Crystal record: Pb4Sn2Mg2Te3S5 (P1)

This crystal was modelled from Pb2SnZnTe4 (C2/m; itself made from PbSnTe2 by substitution) by replacing Zn by Mg, then replacing 62.5% of the Te by S in an ordered pattern.

We optimised the atoms and lattice with plane-wave HSE06 in VASP. For comparison we relaxed it with r2SCAN (VASP).

Computing times, on virtual CPUs of a shared AMD EPYC server
Method | k-points | One run
HSE06 (VASP) | 2×2×2 | 7.9 min on 16 CPUs
r2SCAN (VASP) | 4×4×4 | 4.6 min on 16 CPUs
sX-LDA (VASP) | 2×2×2 | 9.1 min on 16 CPUs
One run is the wall time to compute the 16-atom cell from scratch, at fixed geometry with those k-points, plus any analysis of its bands, orbitals and charges, which differs between methods. Semilocal runs correct the energies, forces and stresses of HSE06 (VASP) for a coarse k-mesh, and a single run's time leaves them out.

Spin-orbit coupling is left out of the properties listed below, though the crystal holds Pb and Te. The formation energy's elemental references include the S8 molecule. The HSE06 k-mesh is coarse, which can put its gap about 0.1 eV off.

The crystal is triclinic, P1 (No. 1), with a = 7.636 Å, b = 8.650 Å, c = 8.716 Å, α = 60.5°, β = 71.7°, γ = 72.9°. Its sites are Mg (0.966, 0.805, 0.982), (0.943, 0.229, 0.002); Sn (0.001, 0.278, 0.431), (0.986, 0.732, 0.477); S (0.297, 0.350, 0.152), (0.757, 0.101, 0.921), (0.225, 0.834, 0.713), (0.788, 0.169, 0.321), (0.835, 0.620, 0.318); Te (0.249, 0.909, 0.115), (0.776, 0.621, 0.884), (0.212, 0.373, 0.657); Pb (0.525, 0.008, 0.243), (0.516, 0.484, 0.255), (0.478, 0.980, 0.742), (0.448, 0.508, 0.787).

At 0 K, the machine-learned potential PET-OMAD-S finds no imaginary vibration at the zone centre. Its HSE06 energy of mixing from Pb2SnMgTe4 and Pb2SnMgS4 in the C2/m structure is +42 meV/atom.

Property | Method and value
Band gap (eV) | HSE06 gives 1.16, r2SCAN gives 0.86
Formation energy (eV/atom) | HSE06 gives −0.599, r2SCAN gives −0.671
Volume per atom (Å³) | HSE06 gives 29.31, r2SCAN gives 29.14

In HSE06 the gap is indirect. PBEsol in the program VASP disagrees on the band gap, giving 0.37 eV. The machine-learned potential PET-OMAD-S disagrees on the volume per atom, giving 26.87 Å³.